Relaxed structures: Sc2Ni2Si

In Sc2Ni2Si, every Si atom was replaced by Ga, Ge, Sn or Pb. Each began in the structure of Sc2Ni2Si, and the atoms and the lattice relaxed within its symmetry.

Sc2Ni2Si (Immm), relaxed in vdW-DF2 (VASP):
{"group": "Immm", "cell": {"a": 4.006, "b": 5.135, "c": 7.905}, "sites": [["Ni", "4g", 0, 0.2605, 0], ["Sc", "4i", 0, 0, 0.302], ["Si", "2b", 0, 0.5, 0.5]]}

Sc2Ni2Ga (Immm), relaxed in PBEsol (our DFT code):
{"group": "Immm", "cell": {"a": 4.054, "b": 5.08, "c": 7.498}, "sites": [["Ga", "2b", 0, 0.5, 0.5], ["Ni", "4g", 0, 0.2689, 0], ["Sc", "4i", 0, 0, 0.2976]]}

Sc2Ni2Ga (Immm), relaxed in vdW-DF2 (VASP):
{"group": "Immm", "cell": {"a": 4.188, "b": 5.31, "c": 7.628}, "sites": [["Ga", "2b", 0, 0.5, 0.5], ["Ni", "4g", 0, 0.2737, 0], ["Sc", "4i", 0, 0, 0.2961]]}

Sc2Ni2Ge (Immm), relaxed in PBEsol (our DFT code):
{"group": "Immm", "cell": {"a": 3.987, "b": 5.013, "c": 7.68}, "sites": [["Ge", "2b", 0, 0.5, 0.5], ["Ni", "4g", 0, 0.2655, 0], ["Sc", "4i", 0, 0, 0.3005]]}

Sc2Ni2Ge (Immm), relaxed in vdW-DF2 (VASP):
{"group": "Immm", "cell": {"a": 4.143, "b": 5.272, "c": 7.727}, "sites": [["Ge", "2b", 0, 0.5, 0.5], ["Ni", "4g", 0, 0.2722, 0], ["Sc", "4i", 0, 0, 0.2983]]}

Sc2Ni2Sn (Immm), relaxed in PBEsol (our DFT code):
{"group": "Immm", "cell": {"a": 4.199, "b": 5.318, "c": 7.493}, "sites": [["Ni", "4g", 0, 0.2823, 0], ["Sc", "4i", 0, 0, 0.2966], ["Sn", "2b", 0, 0.5, 0.5]]}

Sc2Ni2Sn (Immm), relaxed in vdW-DF2 (VASP):
{"group": "Immm", "cell": {"a": 4.326, "b": 5.612, "c": 7.607}, "sites": [["Ni", "4g", 0, 0.2891, 0], ["Sc", "4i", 0, 0, 0.296], ["Sn", "2b", 0, 0.5, 0.5]]}

Sc2Ni2Pb (Immm), relaxed in PBEsol (our DFT code):
{"group": "Immm", "cell": {"a": 4.211, "b": 5.495, "c": 7.449}, "sites": [["Ni", "4g", 0, 0.2921, 0], ["Pb", "2b", 0, 0.5, 0.5], ["Sc", "4i", 0, 0, 0.2974]]}

Sc2Ni2Pb (Immm), relaxed in vdW-DF2 (VASP):
{"group": "Immm", "cell": {"a": 4.328, "b": 5.871, "c": 7.588}, "sites": [["Ni", "4g", 0, 0.3009, 0], ["Pb", "2b", 0, 0.5, 0.5], ["Sc", "4i", 0, 0, 0.2969]]}

Sc2Ni2Pb (Immm), relaxed in r2SCAN+rVV10 (our DFT code):
{"group": "Immm", "cell": {"a": 4.228, "b": 5.496, "c": 7.493}, "sites": [["Ni", "4g", 0, 0.2921, 0], ["Pb", "2b", 0, 0.5, 0.5], ["Sc", "4i", 0, 0, 0.2971]]}

Sc2Ni2Pb (Immm), relaxed in HSE06 (our DFT code):
{"group": "Immm", "cell": {"a": 4.269, "b": 5.525, "c": 7.444}, "sites": [["Ni", "4g", 0, 0.2888, 0], ["Pb", "2b", 0, 0.5, 0.5], ["Sc", "4i", 0, 0, 0.2963]]}

Sc2Ni2Ga (Immm), held on the lattice of Sc2Ni2Si, relaxed in r2SCAN (our DFT code):
{"group": "Immm", "cell": {"a": 3.909, "b": 4.971, "c": 7.856}, "sites": [["Ga", "2b", 0, 0.5, 0.5], ["Ni", "4g", 0, 0.268, 0], ["Sc", "4i", 0, 0, 0.2997]]}

Sc2Ni2Ga (Immm), held on the lattice of Sc2Ni2Si, relaxed in PBEsol (our DFT code):
{"group": "Immm", "cell": {"a": 3.89, "b": 4.952, "c": 7.78}, "sites": [["Ga", "2b", 0, 0.5, 0.5], ["Ni", "4g", 0, 0.2681, 0], ["Sc", "4i", 0, 0, 0.2994]]}

Sc2Ni2Ga (Immm), held on the lattice of Sc2Ni2Si, relaxed in vdW-DF2 (VASP):
{"group": "Immm", "cell": {"a": 4.006, "b": 5.136, "c": 7.904}, "sites": [["Ga", "2b", 0, 0.5, 0.5], ["Ni", "4g", 0, 0.271, 0], ["Sc", "4i", 0, 0, 0.2981]]}
